Monoclinic BaNaBiS3 from first principles

This crystal was modelled from BaAgBiS3 (P21/m) by replacing Ag by Na.

How was it computed?
r2SCAN: meta-GGA DFT (VASP), gave the structure
HSE06: hybrid DFT (VASP), at the r2SCAN geometry
PBEsol: plane-wave DFT (VASP), relaxed for itself

Computing times, on virtual CPUs of a shared Intel Xeon server
Method | k-points | One run
r2SCAN (VASP) | 3×6×3 | 4.2 min on 6 CPUs
PBEsol (VASP) | 3×6×3 | 6.1 min on 1 CPU
SCAN (VASP) | 3×6×3 | 9.9 min on 2 CPUs
r2SCAN0 (VASP) | 2×3×2 | 3.4 min on 12 CPUs
HSE06 (VASP) | 2×3×2 | 3.2 min on 12 CPUs
One run is the wall time to compute the 12-atom cell from scratch, at fixed geometry with those k-points, plus any analysis of its bands, orbitals and charges, which differs between methods.

Spin-orbit coupling is left out of the properties listed below, though the crystal holds Bi. The formation energy's elemental references include the S8 molecule.

Where are the atoms?
The crystal is monoclinic (P21/m). Its primitive cell in fractional coordinates:
a, b, c = 8.52, 4.278, 9.307 Å; α, β, γ = 90°, 106.83°, 90°
S 0.1072 0.75 0.3834
S 0.8928 0.25 0.6166
S 0.546 0.75 0.3438
S 0.454 0.25 0.6562
S 0.7635 0.75 0.9856
S 0.2365 0.25 0.0144
Na 0.1011 0.75 0.0958
Na 0.8989 0.25 0.9042
Ba 0.2222 0.75 0.7519
Ba 0.7778 0.25 0.2481
Bi 0.6808 0.75 0.6485
Bi 0.3192 0.25 0.3515

What does the calculation predict?
Property | Method and value
Band gap (eV) | r2SCAN gives 1.62, HSE06 gives 2.02, PBEsol gives 1.13
Formation energy (eV/atom) | r2SCAN gives −1.269, PBEsol gives −1.103
Volume per atom (Å³) | r2SCAN gives 27.06, PBEsol gives 25.95
Harmonic-mean electron mass (m_e) | r2SCAN gives 0.335, PBEsol gives 0.288

In r2SCAN the gap is direct; the valence edge is mainly S p; the conduction edge is mainly Bi p. r2SCAN0 typically makes a semiconductor's gap 0.7 eV too wide. The hybrid r2SCAN0 in the program VASP disagrees on the band gap, giving 2.82 eV.

What is known of its stability?
At 0 K, the machine-learned potential MACE-MPA-0 finds no imaginary vibration in a supercell of 24 atoms.